Relaxed structures: CsGdMnSe3

In CsGdMnSe3, one Se atom in 18 (next to 2 Mn) was replaced by Cl, Sb or I. All runs used one cell of 36 atoms, in which the atoms and the lattice relaxed.

CsGdMnSe3 (Cmcm), spin-polarized, not the ground state, relaxed in r2SCAN:
{"group": "Cmcm", "cell": {"a": 4.259, "b": 16.031, "c": 11.201}, "sites": [["Cs", "4c", 0, 0.2593, 0.75], ["Gd", "4a", 0, 0, 0], ["Mn", "4c", 0, 0.4614, 0.25], ["Se", "4c", 0, 0.0536, 0.25], ["Se", "8f", 0, 0.3827, 0.0583]]}

Cl substituting for Se (next to 2 Mn) in CsGdMnSe3 (Cmcm), 1 in 18, spin-polarized, not the ground state, relaxed in PBEsol:
{"group": "Amm2", "cell": {"a": 10.956, "b": 12.487, "c": 15.744}, "sites": [["Cl", "2b", 0.5, 0, 0.2847], ["Cs", "2a", 0, 0, 0.0724], ["Cs", "2b", 0.5, 0, 0.5928], ["Cs", "4d", 0, 0.1678, 0.575], ["Cs", "4e", 0.5, 0.1652, 0.0924], ["Gd", "4c", 0.244, 0, 0.3349], ["Gd", "8f", 0.2492, 0.1662, 0.8324], ["Mn", "2a", 0, 0, 0.7952], ["Mn", "2b", 0.5, 0, 0.8702], ["Mn", "4d", 0, 0.1658, 0.2944], ["Mn", "4e", 0.5, 0.1758, 0.3742], ["Se", "2a", 0, 0, 0.3895], ["Se", "4c", 0.1899, 0, 0.713], ["Se", "4c", 0.3104, 0, 0.9523], ["Se", "4d", 0, 0.1678, 0.8876], ["Se", "4e", 0.5, 0.1664, 0.7762], ["Se", "8f", 0.1918, 0.1645, 0.2138], ["Se", "8f", 0.3108, 0.1657, 0.4526]]}

Cl substituting for Se (next to 2 Mn) in CsGdMnSe3 (Cmcm), 1 in 18, spin-polarized, not the ground state, relaxed in r2SCAN:
{"group": "Amm2", "cell": {"a": 11.167, "b": 12.694, "c": 16.048}, "sites": [["Cl", "2b", 0.5, 0, 0.2863], ["Cs", "2a", 0, 0, 0.0711], ["Cs", "2b", 0.5, 0, 0.594], ["Cs", "4d", 0, 0.168, 0.5737], ["Cs", "4e", 0.5, 0.1651, 0.0938], ["Gd", "4c", 0.2417, 0, 0.3351], ["Gd", "8f", 0.2487, 0.1664, 0.8324], ["Mn", "2a", 0, 0, 0.7933], ["Mn", "2b", 0.5, 0, 0.8718], ["Mn", "4d", 0, 0.1658, 0.2926], ["Mn", "4e", 0.5, 0.176, 0.3762], ["Se", "2a", 0, 0, 0.3873], ["Se", "4c", 0.1918, 0, 0.7144], ["Se", "4c", 0.3086, 0, 0.9508], ["Se", "4d", 0, 0.1676, 0.8852], ["Se", "4e", 0.5, 0.1668, 0.7786], ["Se", "8f", 0.1939, 0.1644, 0.2152], ["Se", "8f", 0.3093, 0.1653, 0.4512]]}

Sb substituting for Se (next to 2 Mn) in CsGdMnSe3 (Cmcm), 1 in 18, spin-polarized, not the ground state, relaxed in PBEsol:
{"group": "Amm2", "cell": {"a": 11.034, "b": 12.511, "c": 15.948}, "sites": [["Cs", "2a", 0, 0, 0.0768], ["Cs", "2b", 0.5, 0, 0.5906], ["Cs", "4d", 0, 0.1677, 0.5774], ["Cs", "4e", 0.5, 0.1722, 0.0836], ["Gd", "4c", 0.246, 0, 0.3365], ["Gd", "8f", 0.2498, 0.1669, 0.8334], ["Mn", "2a", 0, 0, 0.7983], ["Mn", "2b", 0.5, 0, 0.8665], ["Mn", "4d", 0, 0.166, 0.2996], ["Mn", "4e", 0.5, 0.1649, 0.37], ["Sb", "2b", 0.5, 0, 0.2645], ["Se", "2a", 0, 0, 0.3927], ["Se", "4c", 0.1882, 0, 0.7164], ["Se", "4c", 0.3128, 0, 0.9494], ["Se", "4d", 0, 0.1665, 0.8904], ["Se", "4e", 0.5, 0.1686, 0.7774], ["Se", "8f", 0.1858, 0.166, 0.2175], ["Se", "8f", 0.3111, 0.1677, 0.4514]]}

Sb substituting for Se (next to 2 Mn) in CsGdMnSe3 (Cmcm), 1 in 18, spin-polarized, not the ground state, relaxed in r2SCAN:
{"group": "Amm2", "cell": {"a": 11.248, "b": 12.746, "c": 16.233}, "sites": [["Cs", "2a", 0, 0, 0.0757], ["Cs", "2b", 0.5, 0, 0.5925], ["Cs", "4d", 0, 0.1676, 0.5761], ["Cs", "4e", 0.5, 0.1732, 0.0845], ["Gd", "4c", 0.2459, 0, 0.3361], ["Gd", "8f", 0.2499, 0.1667, 0.8336], ["Mn", "2a", 0, 0, 0.7964], ["Mn", "2b", 0.5, 0, 0.8695], ["Mn", "4d", 0, 0.1666, 0.2977], ["Mn", "4e", 0.5, 0.164, 0.3712], ["Sb", "2b", 0.5, 0, 0.2651], ["Se", "2a", 0, 0, 0.3901], ["Se", "4c", 0.1904, 0, 0.7178], ["Se", "4c", 0.31, 0, 0.9487], ["Se", "4d", 0, 0.1663, 0.8883], ["Se", "4e", 0.5, 0.168, 0.7803], ["Se", "8f", 0.188, 0.1665, 0.2187], ["Se", "8f", 0.3092, 0.1674, 0.45]]}

I substituting for Se (next to 2 Mn) in CsGdMnSe3 (Cmcm), 1 in 18, spin-polarized, not the ground state, relaxed in PBEsol:
{"group": "Amm2", "cell": {"a": 11.057, "b": 12.524, "c": 15.911}, "sites": [["Cs", "2a", 0, 0, 0.0748], ["Cs", "2b", 0.5, 0, 0.5922], ["Cs", "4d", 0, 0.1693, 0.5778], ["Cs", "4e", 0.5, 0.173, 0.0829], ["Gd", "4c", 0.2373, 0, 0.338], ["Gd", "8f", 0.2488, 0.1661, 0.8324], ["I", "2b", 0.5, 0, 0.2655], ["Mn", "2a", 0, 0, 0.7966], ["Mn", "2b", 0.5, 0, 0.8687], ["Mn", "4d", 0, 0.1665, 0.2986], ["Mn", "4e", 0.5, 0.179, 0.3743], ["Se", "2a", 0, 0, 0.3945], ["Se", "4c", 0.1883, 0, 0.7148], ["Se", "4c", 0.3118, 0, 0.9504], ["Se", "4d", 0, 0.1664, 0.889], ["Se", "4e", 0.5, 0.1658, 0.7761], ["Se", "8f", 0.1879, 0.1643, 0.2173], ["Se", "8f", 0.3115, 0.166, 0.4512]]}

I substituting for Se (next to 2 Mn) in CsGdMnSe3 (Cmcm), 1 in 18, spin-polarized, not the ground state, relaxed in r2SCAN:
{"group": "Amm2", "cell": {"a": 11.27, "b": 12.735, "c": 16.204}, "sites": [["Cs", "2a", 0, 0, 0.0736], ["Cs", "2b", 0.5, 0, 0.5936], ["Cs", "4d", 0, 0.1692, 0.5762], ["Cs", "4e", 0.5, 0.1737, 0.0844], ["Gd", "4c", 0.2355, 0, 0.3376], ["Gd", "8f", 0.2481, 0.1661, 0.8327], ["I", "2b", 0.5, 0, 0.2669], ["Mn", "2a", 0, 0, 0.7951], ["Mn", "2b", 0.5, 0, 0.8707], ["Mn", "4d", 0, 0.1668, 0.2966], ["Mn", "4e", 0.5, 0.1795, 0.3764], ["Se", "2a", 0, 0, 0.3916], ["Se", "4c", 0.1902, 0, 0.7163], ["Se", "4c", 0.31, 0, 0.9493], ["Se", "4d", 0, 0.1663, 0.8869], ["Se", "4e", 0.5, 0.1658, 0.7786], ["Se", "8f", 0.1899, 0.1647, 0.2184], ["Se", "8f", 0.3101, 0.1655, 0.45]]}
